Crystal record: CoAu5Al2Bi2 (P3m1)

This crystal was modelled from CoAu5In2Bi2 (P3m1; itself made from Au3In2 by substitution) by replacing In by Al.

Method
Structure relaxed by r2SCAN in the program VASP. Relaxed separately: PBEsol (VASP) and the machine-learned potential MACE-MPA-0.

Computing times, on virtual CPUs of a shared Intel Xeon server
Method | k-points | One run
r2SCAN (VASP) | 8×8×3 | not given
r2SCAN (GPAW) | 8×8×3 | 18 min on 8 CPUs
PBEsol (VASP) | 8×8×3 | not given
mBEEF (VASP) | 8×8×3 | not given
MACE-MPA-0 | n/a | under 1 s on 1 CPU
One run is the wall time to compute the 10-atom cell from scratch, at fixed geometry with those k-points, plus any analysis of its bands, orbitals and charges, which differs between methods.

The properties listed below are for a state with no moment on Co. The density of states is a broadened average over interpolated bands, and can be 20% or more from the value at the Fermi level itself. The k-mesh alone can make changes of about 3% in the density of states, so its trend here is hardly resolved.

Structure
{"space_group": "P3m1 (No. 156)", "abc_angstrom": [4.272, 4.272, 13.306], "angles": [90, 90, 120], "sites": [["Co", "1b", 0.3333, 0.6667, 0.8724], ["Al", "1a", 0, 0, 0.4158], ["Al", "1b", 0.3333, 0.6667, 0.6819], ["Au", "1b", 0.3333, 0.6667, 0.3813], ["Au", "1a", 0, 0, 0.0703], ["Au", "1c", 0.6667, 0.3333, 0.9688], ["Au", "1a", 0, 0, 0.6119], ["Au", "1c", 0.6667, 0.3333, 0.4997], ["Bi", "1b", 0.3333, 0.6667, 0.168], ["Bi", "1a", 0, 0, 0.8298]]}

Stability
At 0 K, MACE-MPA-0 finds no imaginary vibration in a supercell of 40 atoms.

Properties
Property | r2SCAN | PBEsol | MACE-MPA-0
Formation energy (eV/atom) | 0.013 | −0.024 | −0.022
Volume per atom (Å³) | 21.03 | 20.38 | 21.68
Bulk modulus (GPa) | n/a | n/a | 67
Density of states at E_F (states/eV per atom) | 0.41 | 0.40 | n/a

It has no band gap in r2SCAN.